CdGeN2 (P21/c)

CdGeN2 was built from ZnGeN2 (P21/c) by replacing Zn by Cd.

The geometry is from PBE (GPAW, 850 eV cutoff) under symmetry constraints. Values from the machine-learned potential SevenNet-0 follow a separate relaxation.

Computing times, on virtual CPUs of a shared server
Method | k-points | One run
PBE (GPAW) | 5×4×5 | 3.7 min on 6 CPUs
SevenNet-0 | n/a | under 1 s on 1 CPU
One run is the wall time to compute the 16-atom cell from scratch, at fixed geometry with those k-points, plus any analysis of its bands, orbitals and charges, which differs between methods.

The crystal is monoclinic, P21/c (No. 14), with a = 5.914 Å, b = 6.857 Å, c = 5.714 Å, β = 93.9°. Its sites are N 4e (0.171, 0.388, 0.444), 4e (0.723, 0.337, 0.107); Cd 4e (0.328, 0.375, 0.106); Ge 4e (0.154, 0.861, 0.081). Cd has 4 N at 2.20 to 2.35 Å; Ge has 4 N at 1.89 to 1.92 Å.

At 0 K, SevenNet-0 finds no imaginary vibration at the zone centre. In PBE it is unstable against its elements.

Property | Method and value
Band gap (eV) | PBE gives 0.67
Formation energy (eV/atom) | PBE gives 0.135, SevenNet-0 gives 0.069
Volume per atom (Å³) | PBE gives 14.45, SevenNet-0 gives 14.46
Bulk modulus (GPa) | SevenNet-0 gives 113
Harmonic-mean electron mass (m_e) | PBE gives 0.108

In PBE the gap is indirect; the valence edge is mainly N p; the conduction edge is mainly N s, Cd s and Ge s.